Crystal record: CeYNi6B4 (P6/mmm)

This crystal was built from CeYCo6B4 (P6/mmm; itself made from YCo3B2 by substitution) by replacing Co by Ni.

The geometry is from PBEsol (420 eV cutoff) under symmetry constraints. Single-point runs followed with r2SCAN. Values from the machine-learned potential MACE-MPA-0 follow a separate relaxation.

Computing times, on virtual CPUs of a shared Intel Xeon (Granite Rapids) server
Method | k-points | One run
PBEsol | 7×7×5 | 1.8 min on 2 CPUs
r2SCAN | 7×7×5 | 6.1 min on 1 CPU
MACE-MPA-0 | n/a | under 1 s on 1 CPU
One run is the wall time to compute the 12-atom cell from scratch, at fixed geometry with those k-points, plus any analysis of its bands, orbitals and charges, which differs between methods.

A machine-learned potential finds that this structure, once disturbed, distorts and gains at least 16 meV per atom. The density of states is a broadened average over interpolated bands, and can be 20% or more from the value at the Fermi level itself. Bulk CeYNi6B4 was computed with parallel spins. At its relaxed geometry under PBEsol, one antiparallel start ends within 15 meV per magnetic atom, so the true order is left open.

Method | Formation energy (eV/atom) | Spin moment per atom (μB) | Volume per atom (Å³) | Density of states within 0.4 eV of E_F (states/eV per atom)
PBEsol | −0.436 | 0.06 | 10.99 | 0.92
MACE-MPA-0 | −0.436 | n/a | 11.45 | n/a
r2SCAN | n/a | 0.11 | n/a | 0.71

It has no band gap in PBEsol, and the states at the Fermi level are mainly Ni d and Ce f.

At 0 K, MACE-MPA-0 finds it unstable, with imaginary vibration at the zone centre (down to 49i cm⁻¹).

data_CeYNi6B4
_symmetry_space_group_name_H-M 'P6/mmm'
_symmetry_Int_Tables_number 191
_cell_length_a 5.015
_cell_length_b 5.015
_cell_length_c 6.059
_cell_angle_alpha 90
_cell_angle_beta 90
_cell_angle_gamma 120
loop_
_atom_site_label
_atom_site_fract_x
_atom_site_fract_y
_atom_site_fract_z
B1 0.3333 0.6667 0
B2 0.3333 0.6667 0.5
Ni1 0 0.5 0.2487
Y1 0 0 0
Ce1 0 0 0.5